Relaxed structures: Cs2SnBrI5

In Cs2SnBrI5, every Sn atom was replaced by Ti, Ge or Zr. Each began in the structure of Cs2SnBrI5, and the atoms and the lattice relaxed within its symmetry.

Cs2GeBrI5 (I4mm), held on the lattice of Cs2SnBrI5, relaxed in LDA:
{"group": "I4mm", "cell": {"a": 7.924, "c": 11.122}, "sites": [["Br", "2a", 0, 0, 0.7719], ["Cs", "4b", 0, 0.5, 0.2485], ["Ge", "2a", 0, 0, 0.9968], ["I", "2a", 0, 0, 0.2455], ["I", "8c", 0.2451, 0.2451, 0.9972]]}
